Crystal record: Nb2MoAlN2 (P4mm)

Nb2MoAlN2 was derived from Nb2CrAlN2 (P4mm; itself made from NbCrN by substitution) by replacing Cr by Mo.

We optimised the atoms and lattice with plane-wave r2SCAN in VASP, keeping the symmetry. For comparison we relaxed it with PBEsol (VASP), the machine-learned potential MACE-MPA-0 and r2SCAN+rVV10 (VASP).

Computing times, on virtual CPUs of a shared Intel Xeon server
Method | k-points | One run
r2SCAN (VASP) | 11×11×5 | not given
r2SCAN (GPAW) | 11×11×5 | 1.8 min on 8 CPUs
PBEsol (VASP) | 11×11×5 | not given
r2SCAN+rVV10 (VASP) | 11×11×5 | not given
MACE-MPA-0 | n/a | under 1 s on 1 CPU
One run is the wall time to compute the 6-atom cell from scratch, at fixed geometry with those k-points, plus any analysis of its bands, orbitals and charges, which differs between methods.

The density of states is a broadened average over interpolated bands, and can be 20% or more from the value at the Fermi level itself.

Formation energy (eV/atom): r2SCAN gives −0.797, PBEsol gives −0.820, MACE-MPA-0 gives −0.761
Volume per atom (Å³): r2SCAN gives 12.25, PBEsol gives 12.17, MACE-MPA-0 gives 12.36, r2SCAN+rVV10 gives 12.32
Bulk modulus (GPa): MACE-MPA-0 gives 249
Density of states at E_F (states/eV per atom): r2SCAN gives 0.73, PBEsol gives 0.64, r2SCAN+rVV10 gives 0.66

It has no band gap in r2SCAN, and the states at the Fermi level are mainly Nb d and Mo d.

At 0 K, MACE-MPA-0 finds no imaginary vibration in a supercell of 24 atoms.

data_Nb2MoAlN2
_symmetry_space_group_name_H-M 'P4mm'
_symmetry_Int_Tables_number 99
_cell_length_a 3.129
_cell_length_b 3.129
_cell_length_c 7.509
_cell_angle_alpha 90
_cell_angle_beta 90
_cell_angle_gamma 90
loop_
_atom_site_label
_atom_site_fract_x
_atom_site_fract_y
_atom_site_fract_z
N1 0 0 0.1396
N2 0.5 0.5 0.8681
Al1 0 0 0.4092
Mo1 0.5 0.5 0.5914
Nb1 0.5 0.5 0.1529
Nb2 0 0 0.8388